Relaxed structures: ZrTi3N4

One point defect at a time was put into ZrTi3N4: N vacancy (next to 6 Ti); Zr vacancy; Zr-on-Ti antisite. The perfect cell has 32 atoms. Its lattice was held, and the atoms relaxed.

A neutral N vacancy (next to 6 Ti) in ZrTi3N4 (Pm-3m), 32-atom cell, relaxed in PBEsol (Quantum ESPRESSO):
{"group": "Im-3m", "cell": {"a": 8.628}, "sites": [["N", "6b", 0, 0, 0.5], ["N", "24h", 0, 0.248, 0.248], ["Ti", "12d", 0, 0.25, 0.5], ["Ti", "12e", 0, 0, 0.2669], ["Zr", "8c", 0.25, 0.25, 0.25]]}

A neutral Zr-on-Ti antisite in ZrTi3N4 (Pm-3m), 32-atom cell, relaxed in PBEsol (Quantum ESPRESSO):
{"group": "I4/mmm", "cell": {"a": 8.628, "c": 8.628}, "sites": [["N", "4d", 0, 0.5, 0.25], ["N", "4e", 0, 0, 0.2565], ["N", "8f", 0.25, 0.25, 0.25], ["N", "8i", 0, 0.2567, 0], ["N", "8j", 0, 0.2503, 0.5], ["Ti", "2b", 0, 0, 0.5], ["Ti", "4c", 0, 0.5, 0], ["Ti", "16n", 0, 0.2534, 0.2525], ["Zr", "2a", 0, 0, 0], ["Zr", "8h", 0.2486, 0.2486, 0.5]]}
